Relaxed structures: CdZn2S2Te

In CdZn2S2Te, every Cd atom was replaced by Mg or Hg. Each began in the structure of CdZn2S2Te, and the atoms and the lattice relaxed within its symmetry.

CdZn2S2Te (P3m1), relaxed in PBEsol (VASP):
{"group": "P3m1", "cell": {"a": 4.073, "c": 9.993}, "sites": [["Cd", "1b", "1/3", "2/3", 0.332], ["S", "1b", "1/3", "2/3", 0.0788], ["S", "1c", "2/3", "1/3", 0.4207], ["Te", "1a", 0, 0, 0.7527], ["Zn", "1a", 0, 0, 0.015], ["Zn", "1c", "2/3", "1/3", 0.6508]]}

CdZn2S2Te (P3m1), relaxed in PBE (ABINIT):
{"group": "P3m1", "cell": {"a": 4.147, "c": 10.159}, "sites": [["Cd", "1b", "1/3", "2/3", 0.3326], ["S", "1b", "1/3", "2/3", 0.0797], ["S", "1c", "2/3", "1/3", 0.4204], ["Te", "1a", 0, 0, 0.7521], ["Zn", "1a", 0, 0, 0.0144], ["Zn", "1c", "2/3", "1/3", 0.6508]]}

MgZn2S2Te (P3m1), relaxed in PBE (ABINIT):
{"group": "P3m1", "cell": {"a": 4.099, "c": 9.987}, "sites": [["Mg", "1b", "1/3", "2/3", 0.3356], ["S", "1b", "1/3", "2/3", 0.0876], ["S", "1c", "2/3", "1/3", 0.4103], ["Te", "1a", 0, 0, 0.7521], ["Zn", "1a", 0, 0, 0.019], ["Zn", "1c", "2/3", "1/3", 0.6455]]}

HgZn2S2Te (P3m1), relaxed in PBEsol (VASP):
{"group": "P3m1", "cell": {"a": 4.085, "c": 10.031}, "sites": [["Hg", "1b", "1/3", "2/3", 0.3304], ["S", "1b", "1/3", "2/3", 0.0769], ["S", "1c", "2/3", "1/3", 0.4232], ["Te", "1a", 0, 0, 0.7529], ["Zn", "1a", 0, 0, 0.0148], ["Zn", "1c", "2/3", "1/3", 0.6518]]}

HgZn2S2Te (P3m1), relaxed in PBE (ABINIT):
{"group": "P3m1", "cell": {"a": 4.159, "c": 10.2}, "sites": [["Hg", "1b", "1/3", "2/3", 0.3309], ["S", "1b", "1/3", "2/3", 0.0776], ["S", "1c", "2/3", "1/3", 0.4231], ["Te", "1a", 0, 0, 0.7524], ["Zn", "1a", 0, 0, 0.0143], ["Zn", "1c", "2/3", "1/3", 0.6518]]}

MgZn2S2Te (P3m1), held on the lattice of CdZn2S2Te, relaxed in PBEsol (VASP):
{"group": "P3m1", "cell": {"a": 4.073, "c": 9.993}, "sites": [["Mg", "1b", "1/3", "2/3", 0.335], ["S", "1b", "1/3", "2/3", 0.0862], ["S", "1c", "2/3", "1/3", 0.4127], ["Te", "1a", 0, 0, 0.7521], ["Zn", "1a", 0, 0, 0.0176], ["Zn", "1c", "2/3", "1/3", 0.6463]]}

MgZn2S2Te (P3m1), held on the lattice of CdZn2S2Te, relaxed in PBE (ABINIT):
{"group": "P3m1", "cell": {"a": 4.147, "c": 10.16}, "sites": [["Mg", "1b", "1/3", "2/3", 0.3355], ["S", "1b", "1/3", "2/3", 0.0881], ["S", "1c", "2/3", "1/3", 0.4116], ["Te", "1a", 0, 0, 0.7514], ["Zn", "1a", 0, 0, 0.0177], ["Zn", "1c", "2/3", "1/3", 0.6457]]}
